Relaxed structures: Ca3GeO

In Ca3GeO, one Ca atom in 24 was replaced by Na or Sc. All runs used one cell of 40 atoms, in which the atoms and the lattice relaxed.

Na substituting for Ca in Ca3GeO (Pm-3m), 1 in 24, relaxed in r2SCAN (VASP) (doubtful: a reported test of magnetic order or of stability may not show what is said of it):
{"group": "P4/mmm", "cell": {"a": 9.427, "c": 9.392}, "sites": [["Ca", "1b", 0, 0, 0.5], ["Ca", "1c", 0.5, 0.5, 0], ["Ca", "1d", 0.5, 0.5, 0.5], ["Ca", "2e", 0, 0.5, 0.5], ["Ca", "2f", 0, 0.5, 0], ["Ca", "8s", 0, 0.2467, 0.2424], ["Ca", "8t", 0.2499, 0.5, 0.2502], ["Ge", "4j", 0.2547, 0.2547, 0], ["Ge", "4k", 0.2504, 0.2504, 0.5], ["Na", "1a", 0, 0, 0], ["O", "2g", 0, 0, 0.2541], ["O", "2h", 0.5, 0.5, 0.2513], ["O", "4i", 0, 0.5, 0.249]]}

Na substituting for Ca in Ca3GeO (Pm-3m), 1 in 24, relaxed in PBEsol (Quantum ESPRESSO) (doubtful: a reported test of magnetic order or of stability may not show what is said of it):
{"group": "P4/mmm", "cell": {"a": 9.339, "c": 9.313}, "sites": [["Ca", "1b", 0, 0, 0.5], ["Ca", "1c", 0.5, 0.5, 0], ["Ca", "1d", 0.5, 0.5, 0.5], ["Ca", "2e", 0, 0.5, 0.5], ["Ca", "2f", 0, 0.5, 0], ["Ca", "8s", 0, 0.2469, 0.2431], ["Ca", "8t", 0.25, 0.5, 0.2501], ["Ge", "4j", 0.2549, 0.2549, 0], ["Ge", "4k", 0.2505, 0.2505, 0.5], ["Na", "1a", 0, 0, 0], ["O", "2g", 0, 0, 0.2555], ["O", "2h", 0.5, 0.5, 0.2512], ["O", "4i", 0, 0.5, 0.2491]]}

Sc substituting for Ca in Ca3GeO (Pm-3m), 1 in 24, spin-polarized, relaxed in r2SCAN (VASP) (doubtful: a reported test of magnetic order or of stability may not show what is said of it):
{"group": "P4/mmm", "cell": {"a": 9.414, "c": 9.367}, "sites": [["Ca", "1b", 0, 0, 0.5], ["Ca", "1c", 0.5, 0.5, 0], ["Ca", "1d", 0.5, 0.5, 0.5], ["Ca", "2e", 0, 0.5, 0.5], ["Ca", "2f", 0, 0.5, 0], ["Ca", "8s", 0, 0.2503, 0.2458], ["Ca", "8t", 0.2493, 0.5, 0.2513], ["Ge", "4j", 0.2459, 0.2459, 0], ["Ge", "4k", 0.2486, 0.2486, 0.5], ["O", "2g", 0, 0, 0.2324], ["O", "2h", 0.5, 0.5, 0.2492], ["O", "4i", 0, 0.5, 0.2495], ["Sc", "1a", 0, 0, 0]]}

Sc substituting for Ca in Ca3GeO (Pm-3m), 1 in 24, spin-polarized, relaxed in PBEsol (Quantum ESPRESSO) (doubtful: a reported test of magnetic order or of stability may not show what is said of it):
{"group": "P4/mmm", "cell": {"a": 9.321, "c": 9.281}, "sites": [["Ca", "1b", 0, 0, 0.5], ["Ca", "1c", 0.5, 0.5, 0], ["Ca", "1d", 0.5, 0.5, 0.5], ["Ca", "2e", 0, 0.5, 0.5], ["Ca", "2f", 0, 0.5, 0], ["Ca", "8s", 0, 0.2502, 0.2462], ["Ca", "8t", 0.2492, 0.5, 0.2513], ["Ge", "4j", 0.2449, 0.2449, 0], ["Ge", "4k", 0.2483, 0.2483, 0.5], ["O", "2g", 0, 0, 0.2318], ["O", "2h", 0.5, 0.5, 0.2491], ["O", "4i", 0, 0.5, 0.2496], ["Sc", "1a", 0, 0, 0]]}
